Relaxed structures: PuBi

In PuBi, a fraction x of the Bi atoms was replaced by Sb. Every composition used one cell of 8 atoms with 4 of these sites, and the atoms and the lattice relaxed.

PuBi (Fm-3m), spin-polarized, not the ground state, relaxed in BEEF-vdW (VASP):
{"group": "Fm-3m", "cell": {"a": 6.513}, "sites": [["Bi", "4b", 0, 0, 0.5], ["Pu", "4a", 0, 0, 0]]}

Pu4Bi3Sb (Pm-3m), spin-polarized, relaxed in BEEF-vdW (VASP):
{"group": "Pm-3m", "cell": {"a": 6.467}, "sites": [["Bi", "3d", 0, 0, 0.5], ["Pu", "1a", 0, 0, 0], ["Pu", "3c", 0, 0.5, 0.5], ["Sb", "1b", 0.5, 0.5, 0.5]]}

Pu4Bi3Sb (Pm-3m), spin-polarized, relaxed in LDA (our DFT code):
{"group": "Pm-3m", "cell": {"a": 6.199}, "sites": [["Bi", "3d", 0, 0, 0.5], ["Pu", "1a", 0, 0, 0], ["Pu", "3c", 0, 0.5, 0.5], ["Sb", "1b", 0.5, 0.5, 0.5]]}

Pu2BiSb (P4/mmm), spin-polarized, relaxed in PBEsol (our DFT code):
{"group": "P4/mmm", "cell": {"a": 4.406, "c": 6.23}, "sites": [["Bi", "1b", 0, 0, 0.5], ["Pu", "1a", 0, 0, 0], ["Pu", "1d", 0.5, 0.5, 0.5], ["Sb", "1c", 0.5, 0.5, 0]]}

Pu2BiSb (P4/mmm), spin-polarized, relaxed in BEEF-vdW (VASP):
{"group": "P4/mmm", "cell": {"a": 4.541, "c": 6.423}, "sites": [["Bi", "1b", 0, 0, 0.5], ["Pu", "1a", 0, 0, 0], ["Pu", "1d", 0.5, 0.5, 0.5], ["Sb", "1c", 0.5, 0.5, 0]]}

Pu2BiSb (P4/mmm), spin-polarized, relaxed in LDA (our DFT code):
{"group": "P4/mmm", "cell": {"a": 4.358, "c": 6.163}, "sites": [["Bi", "1b", 0, 0, 0.5], ["Pu", "1a", 0, 0, 0], ["Pu", "1d", 0.5, 0.5, 0.5], ["Sb", "1c", 0.5, 0.5, 0]]}

Pu2BiSb (P4/mmm), spin-polarized, relaxed in r2SCAN (our DFT code):
{"group": "P4/mmm", "cell": {"a": 4.52, "c": 6.39}, "sites": [["Bi", "1b", 0, 0, 0.5], ["Pu", "1a", 0, 0, 0], ["Pu", "1d", 0.5, 0.5, 0.5], ["Sb", "1c", 0.5, 0.5, 0]]}

Pu4BiSb3 (Pm-3m), spin-polarized, relaxed in BEEF-vdW (VASP):
{"group": "Pm-3m", "cell": {"a": 6.381}, "sites": [["Bi", "1b", 0.5, 0.5, 0.5], ["Pu", "1a", 0, 0, 0], ["Pu", "3c", 0, 0.5, 0.5], ["Sb", "3d", 0, 0, 0.5]]}

Pu4BiSb3 (Pm-3m), spin-polarized, relaxed in LDA (our DFT code):
{"group": "Pm-3m", "cell": {"a": 6.127}, "sites": [["Bi", "1b", 0.5, 0.5, 0.5], ["Pu", "1a", 0, 0, 0], ["Pu", "3c", 0, 0.5, 0.5], ["Sb", "3d", 0, 0, 0.5]]}

PuSb (Fm-3m), spin-polarized, relaxed in BEEF-vdW (VASP):
{"group": "Fm-3m", "cell": {"a": 6.333}, "sites": [["Pu", "4a", 0, 0, 0], ["Sb", "4b", 0, 0, 0.5]]}
